Tetragonal Sc5Al3 from first principles

The starting structure is a calculated one from the Alexandria database (agm005534630).

We optimised the atoms and lattice with plane-wave r2SCAN in our DFT code, keeping the symmetry. We then ran the hybrid HSE06 (our DFT code) on the result. For comparison we relaxed it with PBEsol (our DFT code) and the machine-learned potential PET-OMat-S.

Computing times, on virtual CPUs of a shared AMD EPYC server
Method | k-points | One run
r2SCAN (our DFT code) | 8×8×8 | 46 s on 1 CPU
r2SCAN (VASP) | 8×8×8 | not given
PBEsol (our DFT code) | 8×8×8 | 38 s on 1 CPU
OFR2 (VASP) | 8×8×8 | not given
r2SCAN+rVV10 (our DFT code) | 8×8×8 | 39 s on 1 CPU
rMS-RPBEl (VASP) | 8×8×8 | not given
HSE06 (our DFT code) | 8×8×8 | 41 s on 8 CPUs
PET-OMat-S | n/a | under 1 s on 1 CPU
One run is the wall time to compute the 8-atom cell from scratch, at fixed geometry with those k-points, plus any analysis of its bands, orbitals and charges, which differs between methods.

HSE06 tends to make a metal's bands too wide and its moments too large, so a GGA is often nearer to measurement. The density of states is a broadened average over interpolated bands, and can be 20% or more from the value at the Fermi level itself.

The crystal is tetragonal, I4/mmm (No. 139), with a = 4.336 Å, c = 17.544 Å. Its sites are Al 2b (0, 0, 1/2), 4e (0, 0, 0.2511); Sc 2a (0, 0, 0), 8g (0, 1/2, 0.1338).

Property | r2SCAN | HSE06 | PBEsol | PET-OMat-S
Formation energy (eV/atom) | −0.372 | n/a | −0.351 | −0.337
Volume per atom (Å³) | 20.61 | n/a | 19.99 | 20.68
Bulk modulus (GPa) | n/a | n/a | 73 | 65
Density of states at E_F (states/eV per atom) | 0.86 | 0.57 | 1.05 | n/a
Shear modulus (GPa) | n/a | n/a | 42 | 38
Debye temperature from elasticity (K) | n/a | n/a | 442 | 425
Highest phonon at Γ (cm⁻¹) | n/a | n/a | 294 | 283

It has no band gap in r2SCAN, and the states at the Fermi level are mainly Sc d. It has none in HSE06 either.

At 0 K, PBEsol finds no imaginary vibration at the zone centre.